Relaxed structures: MoCo2

In MoCo2, every Mo atom was replaced by Nb, Ta or W. Each began in the structure of MoCo2, and the atoms and the lattice relaxed within its symmetry.

NbCo2 (Fd-3m), held on the lattice of MoCo2, spin-polarized, relaxed in PBEsol:
{"group": "Fd-3m", "origin": 2, "cell": {"a": 6.534}, "sites": [["Co", "16d", 0, 0, 0.5], ["Nb", "8a", 0.125, 0.125, 0.125]]}
